Relaxed structures: SrCa2Ga2

Films of SrCa2Ga2 were cut with (100) or (101) faces. Each has the bulk's composition, and bare surfaces. Indices refer to the conventional cell of the ordered crystal (P4/mbm). The in-plane lattice was held at the bulk's, and all atoms relaxed.

The (100) surface of SrCa2Ga2 (P4/mbm), 12.3 Å film, relaxed in PBEsol:
15
Lattice="8.1722 0 0 0 4.3483 0 0 0 23.9775" pbc="T T F"
Ca 7.392 2.174 6.778
Ga 1.053 0 7.523
Sr 4.115 0 7.595
Ga 7.067 0 8.886
Ca 1.602 2.174 9.502
Ca 5.386 2.174 10.547
Ga 3.158 0 11.089
Sr 0 0 11.989
Ga 5.014 0 12.888
Ca 2.786 2.174 13.431
Ca 6.57 2.174 14.475
Ga 1.105 0 15.092
Sr 4.057 0 16.382
Ga 7.119 0 16.454
Ca 0.78 2.174 17.199

The (101) surface of SrCa2Ga2 (P4/mbm), 7.7 Å film, relaxed in PBEsol:
20
Lattice="8.1722 0 0 0 9.2571 0 0 0 20.0769" pbc="T T F"
Ca 5.36 7.13 6.626
Sr 3.81 3.843 6.767
Ga 0.849 2.675 7.076
Ga 7.106 4.206 7.442
Ca 2.796 0.39 8.184
Ga 3.241 6.45 8.482
Sr 0.2 7.013 8.466
Ca 6.782 1.354 8.729
Ga 5.169 8.049 9.452
Ca 1.462 3.839 9.931
Ca 5.548 4.939 10.145
Ga 1.083 0.729 10.624
Ca 2.695 7.424 11.347
Sr 4.287 1.765 11.61
Ga 7.327 2.328 11.595
Ca 6.882 8.388 11.893
Ga 3.02 4.572 12.635
Ga 4.935 6.103 13.001
Sr 7.896 4.935 13.31
Ca 1.274 1.648 13.451
